Relaxed structures: In3GaAl2N6

Biaxial strain was applied to In3GaAl2N6 in the (100) plane. Positive strain is tensile. Indices refer to the conventional cell of the ordered crystal (Cm). The atoms and the rest of the lattice relaxed, so that the only stress is the imposed one.

In3GaAl2N6 (Cm), -1% biaxial strain in the (100) plane, relaxed in PBE (VASP):
{"group": "Cm", "cell": {"a": 12.469, "b": 3.314, "c": 7.948, "beta": 104.8}, "sites": [["Al", "2a", 0.1133, 0, 0.2359], ["Al", "2a", 0.2717, 0.5, 0.5508], ["Ga", "2a", 0.0577, 0, 0.6018], ["In", "2a", 0.2158, 0.5, 0.9435], ["In", "2a", 0.39, 0, 0.2913], ["In", "2a", 0.4472, 0, 0.8822], ["N", "2a", 0.0001, 0, 0.3536], ["N", "2a", 0.0977, 0.5, 0.1023], ["N", "2a", 0.15, 0.5, 0.6644], ["N", "2a", 0.2517, 0, 0.4163], ["N", "2a", 0.3211, 0, 0.0178], ["N", "2a", 0.4235, 0.5, 0.7002]]}

In3GaAl2N6 (Cm), +1% biaxial strain in the (100) plane, relaxed in PBE (VASP):
{"group": "Cm", "cell": {"a": 12.302, "b": 3.381, "c": 8.108, "beta": 105.47}, "sites": [["Al", "2a", 0.1133, 0, 0.2365], ["Al", "2a", 0.2725, 0.5, 0.5503], ["Ga", "2a", 0.0579, 0, 0.6006], ["In", "2a", 0.2147, 0.5, 0.9421], ["In", "2a", 0.3898, 0, 0.2883], ["In", "2a", 0.4462, 0, 0.8807], ["N", "2a", 0.0982, 0.5, 0.1052], ["N", "2a", 0.1503, 0.5, 0.6636], ["N", "2a", 0.253, 0, 0.4183], ["N", "2a", 0.3196, 0, 0.0165], ["N", "2a", 0.4251, 0.5, 0.7039], ["N", "2a", 0.4992, 0.5, 0.354]]}

In3GaAl2N6 (Cm), +2% biaxial strain in the (100) plane, relaxed in PBE (VASP):
{"group": "Cm", "cell": {"a": 12.223, "b": 3.414, "c": 8.189, "beta": 105.84}, "sites": [["Al", "2a", 0.1133, 0, 0.2368], ["Al", "2a", 0.2728, 0.5, 0.5502], ["Ga", "2a", 0.058, 0, 0.6001], ["In", "2a", 0.2143, 0.5, 0.9415], ["In", "2a", 0.3896, 0, 0.287], ["In", "2a", 0.4457, 0, 0.8801], ["N", "2a", 0.0986, 0.5, 0.1065], ["N", "2a", 0.1504, 0.5, 0.6631], ["N", "2a", 0.2537, 0, 0.4193], ["N", "2a", 0.3189, 0, 0.0157], ["N", "2a", 0.426, 0.5, 0.7056], ["N", "2a", 0.4987, 0.5, 0.354]]}

In3GaAl2N6 (Cm), +2% biaxial strain in the (100) plane, other dimensions held, relaxed in PBE (VASP):
{"group": "Cm", "cell": {"a": 12.4, "b": 3.414, "c": 8.189, "beta": 105.41}, "sites": [["Al", "2a", 0.1134, 0, 0.2369], ["Al", "2a", 0.2724, 0.5, 0.5504], ["Ga", "2a", 0.0576, 0, 0.6004], ["In", "2a", 0.2151, 0.5, 0.9423], ["In", "2a", 0.3901, 0, 0.2877], ["In", "2a", 0.446, 0, 0.8807], ["N", "2a", 0.0983, 0.5, 0.1051], ["N", "2a", 0.1503, 0.5, 0.6636], ["N", "2a", 0.2532, 0, 0.418], ["N", "2a", 0.3194, 0, 0.0164], ["N", "2a", 0.4249, 0.5, 0.7044], ["N", "2a", 0.4992, 0.5, 0.3542]]}
